Crystal record: TaNbTi2Al12 (Pmmm)

TaNbTi2Al12 was built from TaNbMo2Al12 (Pmmm; itself made from NbMoAl6 by substitution) by replacing Mo by Ti.

Method
VASP relaxed the cell in r2SCAN, with PBE PAW potentials (Al, Ti_sv, Nb_sv, Ta_pv), a 450 eV cutoff, Gaussian smearing of 0.1 eV. A copy was also relaxed with PBEsol (VASP) and the machine-learned potential PET-OMat-S.

Computing times, on virtual CPUs of a shared Intel Xeon server
Method | k-points | One run
r2SCAN (VASP) | 8×4×4 | 5 min on 2 CPUs
PBEsol (VASP) | 8×4×4 | 3.6 min on 2 CPUs
PET-OMat-S | n/a | under 1 s on 1 CPU
One run is the wall time to compute the 16-atom cell from scratch, at fixed geometry with those k-points, plus any analysis of its bands, orbitals and charges, which differs between methods.

The density of states is a broadened average over interpolated bands, and can be 20% or more from the value at the Fermi level itself.

Structure
data_TaNbTi2Al12
_symmetry_space_group_name_H-M 'Pmmm'
_symmetry_Int_Tables_number 47
_cell_length_a 3.824
_cell_length_b 7.647
_cell_length_c 8.565
_cell_angle_alpha 90
_cell_angle_beta 90
_cell_angle_gamma 90
loop_
_atom_site_label
_atom_site_fract_x
_atom_site_fract_y
_atom_site_fract_z
Al1 0.5 0.5 0
Al2 0 0.2506 0.5
Al3 0.5 0.2497 0.2486
Al4 0 0.5 0.2482
Al5 0.5 0 0
Al6 0 0 0.249
Nb1 0.5 0.5 0.5
Ti1 0 0.2497 0
Ta1 0.5 0 0.5

Stability
At 0 K, PET-OMat-S finds no imaginary vibration in a supercell of 32 atoms.

Properties
Formation energy (eV/atom): r2SCAN gives −0.434, PBEsol gives −0.393, PET-OMat-S gives −0.381
Volume per atom (Å³): r2SCAN gives 15.65, PBEsol gives 15.60, PET-OMat-S gives 15.91
Bulk modulus (GPa): PET-OMat-S gives 113
Density of states within 0.4 eV of E_F (states/eV per atom): r2SCAN gives 0.29, PBEsol gives 0.31

It has no band gap in r2SCAN.